Computed properties of Ni4Al3In (Im-3m)

This crystal was modelled from NiAl (Pm-3m) by replacing 25% of the Al by Sn in an ordered pattern, then replacing Sn by In.

Method
We optimised the atoms and lattice with plane-wave PBEsol in VASP, keeping the symmetry. For comparison we relaxed it with the machine-learned potential PET-OMat-S.

Computing times, on virtual CPUs of a shared Intel Xeon server
Method | k-points | One run
PBEsol (VASP) | 9×9×9 | 47 s on 1 CPU
PET-OMat-S | n/a | under 1 s on 1 CPU
One run is the wall time to compute the 8-atom cell from scratch, at fixed geometry with those k-points, plus any analysis of its bands, orbitals and charges, which differs between methods.

The properties listed below are for a state with no moment on Ni. The density of states is a broadened average over interpolated bands, and can be 20% or more from the value at the Fermi level itself.

Structure
The crystal is cubic (Im-3m). Its primitive cell in extended XYZ format, in Å:
8
Lattice="-2.9329 2.9329 2.9329 2.9329 -2.9329 2.9329 2.9329 2.9329 -2.9329" pbc="T T T"
In 1.466 1.466 1.466
Al 1.466 1.466 -1.466
Al -1.466 1.466 1.466
Al 1.466 -1.466 1.466
Ni 0 0 0
Ni 0 0 2.933
Ni 2.933 0 0
Ni 0 2.933 0

Properties
Property | Method and value
Formation energy (eV/atom) | PBEsol gives −0.484, PET-OMat-S gives −0.447
Volume per atom (Å³) | PBEsol gives 12.61, PET-OMat-S gives 12.98
Bulk modulus (GPa) | PBEsol gives 164, PET-OMat-S gives 148
Density of states at E_F (states/eV per atom) | PBEsol gives 0.44
Shear modulus (GPa) | PBEsol gives 66, PET-OMat-S gives 61
Debye temperature from elasticity (K) | PBEsol gives 439, PET-OMat-S gives 422
Highest phonon at Γ (cm⁻¹) | PBEsol gives 316, PET-OMat-S gives 307

It has no band gap in PBEsol, and the states at the Fermi level are mainly Ni d.

Stability
At 0 K, PBEsol finds no imaginary vibration at the zone centre.